Crystal record: ScAgAl (Amm2)

ScAgAl was derived from ScAgGa (Imm2; itself a constructed crystal) by replacing Ga by Al.

Method
We optimised the atoms and lattice with plane-wave r2SCAN, keeping the symmetry. For comparison we relaxed it with the hybrid HSE06, PBEsol and the machine-learned potential PET-OMat-S.

Computing times, on virtual CPUs of a shared AMD EPYC server
Method | k-points | One run
r2SCAN | 9×9×9 | 1.7 min on 1 CPU
PBEsol | 9×9×9 | 61 s on 1 CPU
r2SCAN (second run) | 9×9×9 | 66 s on 1 CPU
HSE06 | 7×7×7 | 82 s on 4 CPUs
PET-OMat-S | n/a | under 1 s on 1 CPU
One run is the wall time to compute the 6-atom cell from scratch, at fixed geometry with those k-points, plus any analysis of its bands, orbitals and charges, which differs between methods.

To within 0.02 Å, the relaxed crystal has the higher symmetry P-6m2. In a test of crystals so near a higher symmetry, about one in twenty had stopped over 1 meV per atom short of its minimum. HSE06 tends to make a metal's bands too wide and its moments too large, so a GGA is often nearer to measurement. The density of states is a broadened average over interpolated bands, and can be 20% or more from the value at the Fermi level itself. A review of the runs doubts the density of states and formation energy from r2SCAN, r2SCAN (second run) and HSE06, as the cell's symmetry or starting geometry may have kept it from a lower structure.

Structure
The crystal is orthorhombic (Amm2). Its 6-atom cell in extended XYZ format, in Å:
6
Lattice="-2.2549 3.2046 3.9025 2.2549 -3.2046 3.9025 2.2549 3.2046 -3.9025" pbc="T T T"
Sc 0 0 7.635
Sc 2.255 0 3.732
Al 0 1.602 2.432
Al 2.255 1.602 -1.47
Ag 0 1.602 5.034
Ag 2.255 1.602 1.132

Properties
Property | r2SCAN | HSE06 | PBEsol | PET-OMat-S
Formation energy (eV/atom) | −0.404 | −0.406 | −0.409 | −0.389
Volume per atom (Å³) | 18.80 | 19.00 | 18.33 | 19.05
Bulk modulus (GPa) | n/a | 88 | 92 | 81
Density of states within 0.4 eV of E_F (states/eV per atom) | 0.64 | 0.50 | 0.70 | n/a
Shear modulus (GPa) | n/a | 55 | 52 | 44
Debye temperature from elasticity (K) | n/a | 402 | 387 | 359

It has no band gap in r2SCAN, and the states at the Fermi level are mainly Sc d. It has none in HSE06 either.

Experiment
A sample of this composition has been made, with a cell that fits P63/mmc (Radzieowski et al., 2016).

Stability
At 0 K, r2SCAN finds it unstable, with imaginary vibration at the zone centre (down to 95i cm⁻¹), though PBEsol finds no imaginary vibration at the zone centre.